Relaxed structures: TaNbW2C3

In TaNbW2C3, every Nb atom was replaced by V, Cr or Zr. Each began in the structure of TaNbW2C3, and the atoms and the lattice relaxed within its symmetry.

TaNbW2C3 (R3m), relaxed in PBEsol (VASP):
{"group": "R3m", "cell": {"a": 3.066, "c": 30.017}, "sites": [["C", "3a", 0, 0, 0.0053], ["C", "3a", 0, 0, 0.4969], ["C", "3a", 0, 0, 0.9137], ["Nb", "3a", 0, 0, 0.7907], ["Ta", "3a", 0, 0, 0.6269], ["W", "3a", 0, 0, 0.2051], ["W", "3a", 0, 0, 0.3763]]}

TaVW2C3 (R3m), relaxed in PBEsol (VASP):
{"group": "R3m", "cell": {"a": 3.021, "c": 29.274}, "sites": [["C", "3a", 0, 0, 0.0872], ["C", "3a", 0, 0, 0.5088], ["C", "3a", 0, 0, 0.9923], ["Ta", "3a", 0, 0, 0.372], ["V", "3a", 0, 0, 0.2076], ["W", "3a", 0, 0, 0.6192], ["W", "3a", 0, 0, 0.7979]]}

TaCrW2C3 (R3m), relaxed in PBEsol (VASP):
{"group": "R3m", "cell": {"a": 3.024, "c": 28.565}, "sites": [["C", "3a", 0, 0, 0.0094], ["C", "3a", 0, 0, 0.487], ["C", "3a", 0, 0, 0.9122], ["Cr", "3a", 0, 0, 0.7928], ["Ta", "3a", 0, 0, 0.629], ["W", "3a", 0, 0, 0.2011], ["W", "3a", 0, 0, 0.3835]]}

TaZrW2C3 (R3m), relaxed in PBEsol (VASP):
{"group": "R3m", "cell": {"a": 3.096, "c": 30.562}, "sites": [["C", "3a", 0, 0, 0.0852], ["C", "3a", 0, 0, 0.4993], ["C", "3a", 0, 0, 0.9961], ["Ta", "3a", 0, 0, 0.3739], ["W", "3a", 0, 0, 0.6269], ["W", "3a", 0, 0, 0.7935], ["Zr", "3a", 0, 0, 0.2101]]}

TaCrW2C3 (R3m), held on the lattice of TaNbW2C3, relaxed in r2SCAN (VASP):
{"group": "R3m", "cell": {"a": 3.081, "c": 30.215}, "sites": [["C", "3a", 0, 0, 0.0884], ["C", "3a", 0, 0, 0.5108], ["C", "3a", 0, 0, 0.9919], ["Cr", "3a", 0, 0, 0.2048], ["Ta", "3a", 0, 0, 0.3718], ["W", "3a", 0, 0, 0.6189], ["W", "3a", 0, 0, 0.7985]]}

TaCrW2C3 (R3m), held on the lattice of TaNbW2C3, relaxed in PBEsol (VASP):
{"group": "R3m", "cell": {"a": 3.066, "c": 30.017}, "sites": [["C", "3a", 0, 0, 0.008], ["C", "3a", 0, 0, 0.4891], ["C", "3a", 0, 0, 0.9119], ["Cr", "3a", 0, 0, 0.7952], ["Ta", "3a", 0, 0, 0.6282], ["W", "3a", 0, 0, 0.2016], ["W", "3a", 0, 0, 0.3812]]}
